Crystal record: BaAg2SiTe3Se (Cm)

This crystal was derived from BaAg2SiS3Se (Cm) by replacing S by Te.

r2SCAN: meta-GGA DFT (our DFT code), gave the structure
HSE06: hybrid DFT (our DFT code), at the r2SCAN geometry
PBEsol: plane-wave DFT (our DFT code), relaxed for itself

Computing times, on virtual CPUs of a shared AMD EPYC server
Method | k-points | One run
r2SCAN (our DFT code) | 5×5×6 | 2.9 min on 1 CPU
PBEsol (our DFT code) | 5×5×6 | 1.7 min on 1 CPU
r2SCAN+D3(BJ) (GPAW) | 5×5×6 | not given
HSE06 (our DFT code) | 3×3×3 | 82 s on 1 CPU
One run is the wall time to compute the 8-atom cell from scratch, at fixed geometry with those k-points, plus any analysis of its bands, orbitals and charges, which differs between methods.

Spin-orbit coupling is left out of the properties listed below, though the crystal holds Te.

The crystal is monoclinic (Cm). Its primitive cell in JSON:
{"lattice_angstrom": [[4.456, -5.323, -0.0946], [4.456, 5.323, -0.0946], [-4.49, 0.0, 5.3042]], "species": ["Si", "Te", "Te", "Te", "Se", "Ag", "Ag", "Ba"], "fractional": [[0.9867, 0.9867, 0.4819], [0.0464, 0.0464, 0.8895], [0.962, 0.3498, 0.4965], [0.3498, 0.962, 0.4965], [0.6556, 0.6556, 0.1268], [0.7572, 0.2666, 0.004], [0.2666, 0.7572, 0.004], [0.516, 0.516, 0.532]]}

Property | Method and value
Band gap (eV) | r2SCAN gives 0.69, HSE06 gives 1.09, PBEsol gives 0.16
Formation energy (eV/atom) | r2SCAN gives −0.699, PBEsol gives −0.548
Volume per atom (Å³) | r2SCAN gives 30.89, PBEsol gives 29.34
Harmonic-mean hole mass (m_e) | r2SCAN gives 0.38

In r2SCAN the gap is direct; the valence edge is mainly Te p. BLYP in the program VASP disagrees on the volume per atom, giving 34.76 Å³. HLE16 in the program VASP disagrees on the band gap, giving 1.38 eV.

At 0 K, r2SCAN finds a vibration that is very soft or unstable.